Relaxed structures: GeSi6C7

Hydrostatic pressure was applied to GeSi6C7. The atoms and the lattice relaxed at each pressure.

GeSi6C7 (R3m), unstable to distortion according to a learned potential, relaxed in rev-vdW-DF2 (VASP):
{"group": "R3m", "cell": {"a": 2.843, "c": 66.962}, "sites": [["C", "3a", 0, 0, 0.2128], ["C", "3a", 0, 0, 0.3371], ["C", "3a", 0, 0, 0.3592], ["C", "3a", 0, 0, 0.4506], ["C", "3a", 0, 0, 0.7531], ["C", "3a", 0, 0, 0.7763], ["C", "3a", 0, 0, 0.8864], ["Ge", "3a", 0, 0, 0.0397], ["Si", "3a", 0, 0, 0.0756], ["Si", "3a", 0, 0, 0.1832], ["Si", "3a", 0, 0, 0.4799], ["Si", "3a", 0, 0, 0.6222], ["Si", "3a", 0, 0, 0.6579], ["Si", "3a", 0, 0, 0.9161]]}

GeSi6C7 (R3m), at 1.5 GPa, relaxed in rev-vdW-DF2 (VASP):
{"group": "R3m", "cell": {"a": 2.832, "c": 66.486}, "sites": [["C", "3a", 0, 0, 0.213], ["C", "3a", 0, 0, 0.3368], ["C", "3a", 0, 0, 0.3589], ["C", "3a", 0, 0, 0.4509], ["C", "3a", 0, 0, 0.7532], ["C", "3a", 0, 0, 0.7766], ["C", "3a", 0, 0, 0.8866], ["Ge", "3a", 0, 0, 0.0396], ["Si", "3a", 0, 0, 0.0756], ["Si", "3a", 0, 0, 0.1832], ["Si", "3a", 0, 0, 0.4803], ["Si", "3a", 0, 0, 0.6215], ["Si", "3a", 0, 0, 0.6573], ["Si", "3a", 0, 0, 0.9165]]}

GeSi6C7 (R3m), at 3 GPa, relaxed in rev-vdW-DF2 (VASP):
{"group": "R3m", "cell": {"a": 2.822, "c": 66.115}, "sites": [["C", "3a", 0, 0, 0.213], ["C", "3a", 0, 0, 0.3365], ["C", "3a", 0, 0, 0.3587], ["C", "3a", 0, 0, 0.4512], ["C", "3a", 0, 0, 0.7534], ["C", "3a", 0, 0, 0.7768], ["C", "3a", 0, 0, 0.8867], ["Ge", "3a", 0, 0, 0.0396], ["Si", "3a", 0, 0, 0.0757], ["Si", "3a", 0, 0, 0.1831], ["Si", "3a", 0, 0, 0.4807], ["Si", "3a", 0, 0, 0.621], ["Si", "3a", 0, 0, 0.6569], ["Si", "3a", 0, 0, 0.9166]]}

GeSi6C7 (R3m), at 4.5 GPa, relaxed in rev-vdW-DF2 (VASP):
{"group": "R3m", "cell": {"a": 2.81, "c": 65.86}, "sites": [["C", "3a", 0, 0, 0.1134], ["C", "3a", 0, 0, 0.2229], ["C", "3a", 0, 0, 0.2464], ["C", "3a", 0, 0, 0.5486], ["C", "3a", 0, 0, 0.6415], ["C", "3a", 0, 0, 0.6636], ["C", "3a", 0, 0, 0.787], ["Ge", "3a", 0, 0, 0.9603], ["Si", "3a", 0, 0, 0.0833], ["Si", "3a", 0, 0, 0.3434], ["Si", "3a", 0, 0, 0.3793], ["Si", "3a", 0, 0, 0.519], ["Si", "3a", 0, 0, 0.8169], ["Si", "3a", 0, 0, 0.9242]]}

GeSi6C7 (R3m), at 6 GPa, relaxed in rev-vdW-DF2 (VASP):
{"group": "R3m", "cell": {"a": 2.8, "c": 65.649}, "sites": [["C", "3a", 0, 0, 0.213], ["C", "3a", 0, 0, 0.3363], ["C", "3a", 0, 0, 0.3584], ["C", "3a", 0, 0, 0.4516], ["C", "3a", 0, 0, 0.7537], ["C", "3a", 0, 0, 0.7773], ["C", "3a", 0, 0, 0.8866], ["Ge", "3a", 0, 0, 0.0397], ["Si", "3a", 0, 0, 0.0758], ["Si", "3a", 0, 0, 0.183], ["Si", "3a", 0, 0, 0.4812], ["Si", "3a", 0, 0, 0.6205], ["Si", "3a", 0, 0, 0.6564], ["Si", "3a", 0, 0, 0.9167]]}
